Relaxed structures: Nb2CN

Biaxial strain was applied to Nb2CN in the (10-10) plane. Positive strain is tensile. Indices refer to the conventional cell of the ordered crystal (R-3m). On the cubic axes of the simpler crystal in which C and N aren't told apart, (10-10) is of the type {211}. The atoms and the rest of the lattice relaxed, so that the only stress is the imposed one.

Nb2CN (R-3m), +2% biaxial strain in the (10-10) plane, relaxed in PBEsol (VASP):
{"group": "C2/m", "cell": {"a": 5.345, "b": 3.191, "c": 5.519, "beta": 109.18}, "sites": [["C", "2a", 0, 0, 0], ["N", "2d", 0, 0.5, 0.5], ["Nb", "4i", 0.2425, 0.5, 0.231]]}

Nb2CN (R-3m), +2% biaxial strain in the (10-10) plane, other dimensions held, relaxed in PBEsol (VASP):
{"group": "C2/m", "cell": {"a": 5.418, "b": 3.191, "c": 5.517, "beta": 109.11}, "sites": [["C", "2a", 0, 0, 0], ["N", "2d", 0, 0.5, 0.5], ["Nb", "4i", 0.2421, 0.5, 0.2304]]}
